Relaxed structures: Ca4P2O

Films of Ca4P2O with (100) faces were cut to different thicknesses. Each has the bulk's composition, and bare surfaces. Indices refer to the conventional cell of the ordered crystal (I4/mmm). The in-plane lattice was held at the bulk's, and all atoms relaxed.

Ca4P2O (I4/mmm), relaxed in r2SCAN:
{"group": "I4/mmm", "cell": {"a": 4.486, "c": 15.041}, "sites": [["Ca", "4c", 0, 0.5, 0], ["Ca", "4e", 0, 0, 0.3268], ["O", "2b", 0, 0, 0.5], ["P", "4e", 0, 0, 0.1361]]}

Ca4P2O (I4/mmm), relaxed in r2SCAN+rVV10:
{"group": "I4/mmm", "cell": {"a": 4.471, "c": 14.995}, "sites": [["Ca", "4c", 0, 0.5, 0], ["Ca", "4e", 0, 0, 0.3269], ["O", "2b", 0, 0, 0.5], ["P", "4e", 0, 0, 0.1362]]}

The (100) surface of Ca4P2O (I4/mmm), 4.5 Å film, relaxed in r2SCAN:
14
Lattice="15.0413 0 0 0 4.4857 0 0 0 15.2562" pbc="T T F"
Ca 7.521 0 6.382
Ca 0 0 6.469
O 0 2.243 6.469
Ca 2.605 2.243 6.84
P 5.482 2.243 6.849
P 9.559 2.243 6.849
Ca 12.437 2.243 6.84
P 2.039 0 8.407
Ca 4.916 0 8.416
Ca 10.125 0 8.416
P 13.003 0 8.407
O 7.521 0 8.787
Ca 7.521 2.243 8.787
Ca 0 2.243 8.874

The (100) surface of Ca4P2O (I4/mmm), 4.5 Å film, relaxed in PBE:
14
Lattice="15.0898 0 0 0 4.5047 0 0 0 15.2562" pbc="T T F"
Ca 0 0 6.43
Ca 7.545 0 6.412
O 0 2.252 6.433
Ca 2.627 2.252 6.825
Ca 12.463 2.252 6.825
P 5.506 2.252 6.87
P 9.583 2.252 6.87
P 2.038 0 8.386
Ca 4.918 0 8.431
Ca 10.172 0 8.431
P 13.051 0 8.386
O 7.545 0 8.823
Ca 0 2.252 8.844
Ca 7.545 2.252 8.826

The (100) surface of Ca4P2O (I4/mmm), 4.5 Å film, relaxed in r2SCAN+rVV10:
14
Lattice="14.9955 0 0 0 4.4714 0 0 0 15.2562" pbc="T T F"
Ca 7.498 0 6.376
Ca 0 0 6.468
O 0 2.236 6.469
Ca 2.594 2.236 6.835
P 5.466 2.236 6.846
P 9.529 2.236 6.846
Ca 12.402 2.236 6.835
P 2.031 0 8.41
Ca 4.904 0 8.421
Ca 10.092 0 8.421
P 12.964 0 8.41
O 7.498 0 8.787
Ca 7.498 2.236 8.788
Ca 0 2.236 8.88

The (100) surface of Ca4P2O (I4/mmm), 6.8 Å film, relaxed in r2SCAN:
21
Lattice="15.0413 0 0 0 4.4857 0 0 0 17.5125" pbc="T T F"
Ca 7.521 0 6.272
Ca 0 0 6.436
O 0 2.243 6.474
P 5.488 2.243 6.667
P 9.554 2.243 6.667
Ca 2.842 2.243 6.88
Ca 12.199 2.243 6.88
P 2.02 0 8.756
Ca 5.177 0 8.756
O 7.521 0 8.756
Ca 9.865 0 8.756
P 13.021 0 8.756
Ca 0 2.243 8.756
Ca 7.521 2.243 8.756
Ca 2.842 2.243 10.632
Ca 12.199 2.243 10.632
P 5.488 2.243 10.845
P 9.554 2.243 10.845
O 0 2.243 11.038
Ca 0 0 11.077
Ca 7.521 0 11.24

The (100) surface of Ca4P2O (I4/mmm), 6.8 Å film, relaxed in PBE:
21
Lattice="15.0898 0 0 0 4.5047 0 0 0 17.5125" pbc="T T F"
Ca 7.545 0 6.269
Ca 0 0 6.404
O 0 2.252 6.46
P 5.517 2.252 6.658
P 9.573 2.252 6.658
Ca 2.856 2.252 6.874
Ca 12.234 2.252 6.874
P 2.034 0 8.756
Ca 5.184 0 8.756
O 7.545 0 8.756
Ca 9.905 0 8.756
P 13.056 0 8.756
Ca 0 2.252 8.756
Ca 7.545 2.252 8.756
Ca 2.856 2.252 10.639
Ca 12.234 2.252 10.639
P 5.517 2.252 10.854
P 9.573 2.252 10.854
Ca 0 0 11.109
O 0 2.252 11.052
Ca 7.545 0 11.244

The (100) surface of Ca4P2O (I4/mmm), 6.8 Å film, relaxed in r2SCAN+rVV10:
21
Lattice="14.9955 0 0 0 4.4714 0 0 0 17.5125" pbc="T T F"
Ca 7.498 0 6.276
Ca 0 0 6.426
O 0 2.236 6.479
P 5.47 2.236 6.674
P 9.526 2.236 6.674
Ca 2.821 2.236 6.878
Ca 12.175 2.236 6.878
P 2.013 0 8.756
Ca 5.154 0 8.756
O 7.498 0 8.756
Ca 9.841 0 8.756
P 12.983 0 8.756
Ca 0 2.236 8.756
Ca 7.498 2.236 8.756
Ca 2.821 2.236 10.634
Ca 12.175 2.236 10.634
P 5.47 2.236 10.838
P 9.526 2.236 10.838
O 0 2.236 11.033
Ca 0 0 11.087
Ca 7.498 0 11.237

The (100) surface of Ca4P2O (I4/mmm), 9.0 Å film, relaxed in r2SCAN:
28
Lattice="15.0413 0 0 0 4.4857 0 0 0 19.7687" pbc="T T F"
O 0 2.243 6.308
Ca 0 0 6.362
Ca 7.521 0 6.406
Ca 2.777 2.243 6.855
P 5.49 2.243 6.875
P 9.551 2.243 6.875
Ca 12.265 2.243 6.855
P 2.026 0 8.499
P 13.016 0 8.499
Ca 0 2.243 8.64
Ca 5.02 0 8.708
Ca 10.021 0 8.708
Ca 7.521 2.243 8.817
O 7.521 0 8.874
O 0 2.243 10.894
Ca 0 0 10.951
Ca 7.521 0 11.128
Ca 2.501 2.243 11.061
Ca 12.541 2.243 11.061
P 5.495 2.243 11.27
P 9.546 2.243 11.27
P 2.03 0 12.894
Ca 4.744 0 12.914
Ca 10.297 0 12.914
P 13.011 0 12.894
Ca 0 2.243 13.363
Ca 7.521 2.243 13.407
O 7.521 0 13.461

The (100) surface of Ca4P2O (I4/mmm), 9.0 Å film, relaxed in PBE:
28
Lattice="15.0898 0 0 0 4.5047 0 0 0 19.7687" pbc="T T F"
Ca 0 0 6.32
O 0 2.252 6.265
Ca 7.545 0 6.411
Ca 2.799 2.252 6.836
Ca 12.29 2.252 6.836
P 5.517 2.252 6.876
P 9.573 2.252 6.876
P 2.033 0 8.468
P 13.057 0 8.468
Ca 0 2.252 8.612
Ca 5.026 0 8.707
Ca 10.063 0 8.707
Ca 7.545 2.252 8.831
O 7.545 0 8.891
Ca 0 0 10.938
O 0 2.252 10.878
Ca 2.518 2.252 11.062
Ca 12.571 2.252 11.062
Ca 7.545 0 11.157
P 5.512 2.252 11.301
P 9.578 2.252 11.301
P 2.028 0 12.892
Ca 4.746 0 12.933
Ca 10.344 0 12.933
P 13.061 0 12.892
Ca 0 2.252 13.357
Ca 7.545 2.252 13.449
O 7.545 0 13.504

The (100) surface of Ca4P2O (I4/mmm), 9.0 Å film, relaxed in r2SCAN+rVV10:
28
Lattice="14.9955 0 0 0 4.4714 0 0 0 19.7687" pbc="T T F"
O 0 2.236 6.319
Ca 0 0 6.37
Ca 7.498 0 6.406
Ca 2.762 2.236 6.859
P 5.471 2.236 6.88
P 9.524 2.236 6.88
Ca 12.234 2.236 6.859
P 2.018 0 8.514
P 12.977 0 8.514
Ca 0 2.236 8.649
Ca 5.004 0 8.719
Ca 9.991 0 8.719
Ca 7.498 2.236 8.817
O 7.498 0 8.873
O 0 2.236 10.896
Ca 0 0 10.952
Ca 7.498 0 11.12
Ca 2.493 2.236 11.05
Ca 12.502 2.236 11.05
P 5.479 2.236 11.254
P 9.516 2.236 11.254
P 2.027 0 12.889
Ca 4.736 0 12.91
Ca 10.26 0 12.91
P 12.969 0 12.889
O 7.498 0 13.449
Ca 0 2.236 13.362
Ca 7.498 2.236 13.399

The (100) surface of Ca4P2O (I4/mmm), 11.3 Å film, relaxed in r2SCAN:
35
Lattice="15.0413 0 0 0 4.4857 0 0 0 22.0249" pbc="T T F"
Ca 7.521 0 6.284
Ca 0 0 6.504
O 0 2.243 6.455
P 5.464 2.243 6.74
P 9.578 2.243 6.74
Ca 2.816 2.243 6.972
Ca 12.225 2.243 6.972
P 2.02 0 8.721
Ca 5.101 0 8.712
O 7.521 0 8.718
Ca 9.94 0 8.712
P 13.022 0 8.721
Ca 7.521 2.243 8.701
Ca 0 2.243 8.752
Ca 0 0 11.012
Ca 7.521 0 11.012
O 0 2.243 11.012
Ca 2.72 2.243 11.012
P 5.48 2.243 11.012
P 9.562 2.243 11.012
Ca 12.322 2.243 11.012
P 2.02 0 13.304
Ca 5.101 0 13.313
O 7.521 0 13.307
Ca 9.94 0 13.313
P 13.022 0 13.304
Ca 0 2.243 13.273
Ca 7.521 2.243 13.324
Ca 2.816 2.243 15.053
Ca 12.225 2.243 15.053
P 5.464 2.243 15.285
P 9.578 2.243 15.285
Ca 0 0 15.521
O 0 2.243 15.57
Ca 7.521 0 15.741

The (100) surface of Ca4P2O (I4/mmm), 11.3 Å film, relaxed in PBE:
35
Lattice="15.0898 0 0 0 4.5047 0 0 0 22.0249" pbc="T T F"
Ca 7.545 0 6.267
O 0 2.252 6.427
Ca 0 0 6.479
P 5.488 2.252 6.72
P 9.602 2.252 6.72
Ca 2.837 2.252 6.961
Ca 12.253 2.252 6.961
P 2.028 0 8.706
Ca 5.111 0 8.7
O 7.545 0 8.708
Ca 9.978 0 8.7
P 13.062 0 8.706
Ca 0 2.252 8.738
Ca 7.545 2.252 8.691
Ca 0 0 11.012
Ca 7.545 0 11.012
O 0 2.252 11.012
Ca 2.742 2.252 11.012
P 5.499 2.252 11.012
P 9.59 2.252 11.012
Ca 12.348 2.252 11.012
P 2.028 0 13.318
Ca 5.111 0 13.325
O 7.545 0 13.316
Ca 9.978 0 13.325
P 13.062 0 13.318
Ca 0 2.252 13.286
Ca 7.545 2.252 13.334
Ca 2.837 2.252 15.063
Ca 12.253 2.252 15.063
P 5.488 2.252 15.305
P 9.602 2.252 15.305
Ca 0 0 15.545
O 0 2.252 15.598
Ca 7.545 0 15.758

The (100) surface of Ca4P2O (I4/mmm), 11.3 Å film, relaxed in r2SCAN+rVV10:
35
Lattice="14.9955 0 0 0 4.4714 0 0 0 22.0249" pbc="T T F"
Ca 7.498 0 6.292
Ca 0 0 6.508
O 0 2.236 6.465
P 5.446 2.236 6.751
P 9.55 2.236 6.751
Ca 2.8 2.236 6.975
Ca 12.196 2.236 6.975
P 2.013 0 8.732
Ca 5.081 0 8.724
O 7.498 0 8.724
Ca 9.914 0 8.724
P 12.983 0 8.732
Ca 7.498 2.236 8.709
Ca 0 2.236 8.758
Ca 0 0 11.012
Ca 7.498 0 11.012
O 0 2.236 11.012
Ca 2.703 2.236 11.012
P 5.462 2.236 11.012
P 9.534 2.236 11.012
Ca 12.292 2.236 11.012
P 2.013 0 13.293
Ca 5.081 0 13.301
O 7.498 0 13.301
Ca 9.914 0 13.301
P 12.983 0 13.293
Ca 0 2.236 13.267
Ca 7.498 2.236 13.316
Ca 2.8 2.236 15.049
Ca 12.196 2.236 15.049
P 5.446 2.236 15.274
P 9.55 2.236 15.274
Ca 0 0 15.517
O 0 2.236 15.56
Ca 7.498 0 15.733
